Ca2Zn3CdSe2Te4 (C2)

This crystal was built from MgZn2SeTe2 (Imm2; itself made from ZnTe by substitution) by replacing 25% of the Zn by Cd in an ordered pattern, then replacing Mg by Ca.

Method
We optimised the atoms and lattice with plane-wave r2SCAN in our DFT code, keeping the symmetry. We then ran the hybrid HSE06 (our DFT code) on the result. For comparison we relaxed it with PBEsol (our DFT code).

Computing times, on virtual CPUs of a shared AMD EPYC server
Method | k-points | One run
r2SCAN (our DFT code) | 4×4×4 | 2.6 min on 1 CPU
PBEsol (our DFT code) | 4×4×4 | 2.3 min on 1 CPU
SCAN (VASP) | 4×4×4 | not given
HSE06 (our DFT code) | 2×2×2 | 65 s on 1 CPU
DD-r2SCANH (VASP) | 2×2×2 | not given
One run is the wall time to compute the 12-atom cell from scratch, at fixed geometry with those k-points, plus any analysis of its bands, orbitals and charges, which differs between methods. One run of DD-r2SCANH (VASP) leaves out the run for its permittivity.

Spin-orbit coupling is left out of the properties listed below, though the crystal holds Te.

Structure
The crystal is monoclinic, C2 (No. 5), with a = 6.283 Å, b = 19.396 Å, c = 6.285 Å, β = 91.2°. Its sites are Ca 2a (0, 0.8466, 0), 2b (0, 0.3442, 1/2); Cd 2b (0, 0.6608, 1/2); Zn 2a (0, 0.1552, 0), 2a (0, 0.5001, 0), 2b (0, 0.0006, 1/2); Se 4c (0.249, 0.4336, 0.254); Te 4c (0.264, 0.7385, 0.233), 4c (0.242, 0.0741, 0.242).

Properties
Property | r2SCAN | HSE06 | PBEsol
Band gap (eV) | 1.44 | 1.88 | 0.94
Formation energy (eV/atom) | −0.972 | n/a | −0.765
Volume per atom (Å³) | 31.91 | n/a | 31.06
Mean static permittivity | 9.5 | n/a | n/a
Harmonic-mean electron mass (m_e) | 0.166 | n/a | 0.133
Mean electronic permittivity | 6.10 | n/a | n/a

In r2SCAN the gap is nearly direct; the valence edge is mainly Te p. VdW-DF2 in the program VASP disagrees on the volume per atom, giving 35.21 Å³.

Stability
At 0 K, r2SCAN finds no imaginary vibration at the zone centre, though PBEsol finds almost no stiffness against one strain.